Relaxed structures: Ge3N4

The amount of S in Ge3N4 was varied, by putting it in place of one N atom (site 2 of 2) in cells of 28 and 14 atoms. In each cell the atoms and the lattice relaxed.

S substituting for N (site 2 of 2) in Ge3N4 (P63/m), 6.25% S, relaxed in PBEsol (GPAW):
{"group": "P-6", "cell": {"a": 8.259, "c": 6.277}, "sites": [["Ge", "3j", 0.3132, 0.1214, 0], ["Ge", "3k", 0.2584, 0.0969, 0.5], ["Ge", "6l", 0.0773, 0.5745, 0.2559], ["N", "1b", 0, 0, 0.5], ["N", "2h", "1/3", "2/3", 0.2496], ["N", "3j", 0.3732, 0.3699, 0], ["N", "3k", 0.0156, 0.6614, 0.5], ["N", "6l", 0.3573, 0.0439, 0.259], ["S", "1a", 0, 0, 0]]}

S substituting for N (site 2 of 2) in Ge3N4 (P63/m), 12.5% S, relaxed in PBEsol (GPAW):
{"group": "P-6", "cell": {"a": 8.425, "c": 3.187}, "sites": [["Ge", "3j", 0.3116, 0.1858, 0], ["Ge", "3k", 0.0802, 0.5041, 0.5], ["N", "1d", "1/3", "2/3", 0.5], ["N", "3j", 0.0147, 0.3661, 0], ["N", "3k", 0.3808, 0.3187, 0.5], ["S", "1a", 0, 0, 0]]}
